Crystal record: CsW2S6 (Fd-3m)

This crystal was modelled from CsW2O6 (Fd-3m) by replacing O by S.

The geometry is from PBE (VASP, 520 eV cutoff) under symmetry constraints. Values from the machine-learned potential PET-MAD-S 1.6 follow a separate relaxation.

Computing times, on virtual CPUs of a shared server
Method | k-points | One run
PBE (VASP) | 5×5×5 | 2.8 min on 4 CPUs
PET-MAD-S 1.6 | n/a | under 1 s on 1 CPU
One run is the wall time to compute the 18-atom cell from scratch, at fixed geometry with those k-points, plus any analysis of its bands, orbitals and charges, which differs between methods.

A machine-learned potential finds that this structure, once disturbed, distorts and gains at least 29 meV per atom. The density of states is a broadened average over interpolated bands, and can be 20% or more from the value at the Fermi level itself. The orbitals' densities at the program's own Fermi level add up to more than the PBE density of states. Two such values in three are over 10% too low, and some by half. The formation energy's elemental references include the S8 molecule. A review of the runs doubts the density of states, as the average over energy may be centred away from the program's own Fermi level. A review of the runs doubts the density of states, as the average over energy may be far from the value at the Fermi level itself, and can even change the other way.

Property | Method and value
Formation energy (eV/atom) | PBE gives −0.436
Volume per atom (Å³) | PBE gives 27.85, PET-MAD-S 1.6 gives 26.99
Bulk modulus (GPa) | PET-MAD-S 1.6 gives 76
Density of states within 0.4 eV of E_F (states/eV per atom) | PBE gives 0.48

It has no band gap in PBE, and the states at the Fermi level are mainly W d and S p.

At 0 K, PET-MAD-S 1.6 finds it unstable, with imaginary vibration at the zone centre (down to 139i cm⁻¹).

The crystal is cubic (Fd-3m). Its primitive cell in extended XYZ format, in Å:
18
Lattice="-4.4582 -4.4582 6.3048 -4.4582 4.4582 6.3048 -8.9163 0 0" pbc="T T T"
S -11.684 1.691 9.457
S -7.226 1.691 6.305
S -13.375 0 7.066
S -11.684 -1.691 9.457
S -15.065 1.691 9.457
S -13.375 0 11.848
S -15.065 -1.691 9.457
S -7.226 -1.691 6.305
S -10.607 1.691 6.305
S -10.607 -1.691 6.305
S -8.916 0 3.914
S -8.916 0 8.696
Cs 0 0 0
Cs -4.458 0 3.152
W -8.916 2.229 4.729
W -11.145 0 7.881
W -8.916 -2.229 4.729
W -6.687 0 7.881